TiVCo4 (F-43m)

This crystal was built from TiMnCo4 (F-43m) by replacing Mn by V.

How was it computed?
The geometry is from r2SCAN (VASP, 500 eV cutoff) under symmetry constraints. Single-point runs followed with r2SCAN-L (VASP). Values from PBEsol (VASP) and the machine-learned potential MACE-MPA-0 follow a separate relaxation.

Computing times, on virtual CPUs of a shared Intel Xeon server
Method | k-points | One run
r2SCAN (VASP) | 9×9×9 | not given
r2SCAN (GPAW) | 9×9×9 | 2.2 min on 8 CPUs
PBEsol (VASP) | 9×9×9 | not given
r2SCAN-L (VASP) | 9×9×9 | not given
RPA@PBEsol (VASP) | n/a | not given
MACE-MPA-0 | n/a | under 1 s on 1 CPU
PBEsol+DMFT (w2dynamics) | 16×16×16 | not given
One run is the wall time to compute the 6-atom cell from scratch, at fixed geometry with those k-points, plus any analysis of its bands, orbitals and charges, which differs between methods. The RPA's time for a cell covers about twenty starts of its program, on the primitive cell and several k-meshes, which count as one run. DMFT's k-points and times are for primitive cells, which can have fewer atoms, and one run covers its bands and all the iterations of its loop.

A machine-learned potential finds that this structure, once disturbed, distorts and gains at least 8 meV per atom. r2SCAN tends to overstate a metal's moments. r2SCAN-L is an orbital-free form of r2SCAN, which takes the density's Laplacian in place of the kinetic energy density. The density of states is a broadened average over interpolated bands, and can be 20% or more from the value at the Fermi level itself. The spins were started parallel, and another order may lie lower. A review of the runs doubts the formation energy from RPA@PBEsol (VASP), as a missing or small moment may come from starting with too little spin, or none.

Where are the atoms?
Cubic, F-43m (No. 216), with a = 6.638 Å
Ti 4a (0, 0, 0)
V 4c (1/4, 1/4, 1/4)
Co 16e (0.125, 0.125, 0.625)

What does the calculation predict?
Property | r2SCAN | PBEsol | MACE-MPA-0 | r2SCAN-L
Formation energy (eV/atom) | −0.123 | −0.192 | −0.162 | n/a
Spin moment per atom (μB) | 1.19 | 0.11 | n/a | 1.05
Volume per atom (Å³) | 12.19 | 11.36 | 12.23 | n/a
Bulk modulus (GPa) | n/a | n/a | 168 | n/a
Density of states at E_F (states/eV per atom) | 0.92 | 1.71 | n/a | 1.24

It has no band gap in r2SCAN, and the states at the Fermi level are mainly Co d. Dynamical mean-field theory (PBEsol+DMFT in w2dynamics; U = 7.3 eV and J = 0.88 eV on Co d; U = 3.7 eV and J = 0.57 eV on Ti d; U = 4.9 eV and J = 0.64 eV on V d) describes the paramagnet at 600 K. Such results depend on U and J. The paramagnet is a Fermi liquid. It has a mass enhancement of 1.6 and unscreened d moments of up to 0.9 μB.

What is known of its stability?
At 0 K, MACE-MPA-0 finds no imaginary vibration in a supercell of 48 atoms. The RPA's numerical error is about 5 meV per atom in a crystal with a clear gap and 15 in one without (40 in a magnetic metal), or at times three times that, so it doesn't resolve smaller differences. Its formation energies count from magnetic elements whose own energies can be 0.1 to 0.2 eV per atom off. In RPA@PBEsol (VASP), at the r2SCAN geometry and so with some strain energy, this crystal's formation energy from the elements is −0.049 eV/atom.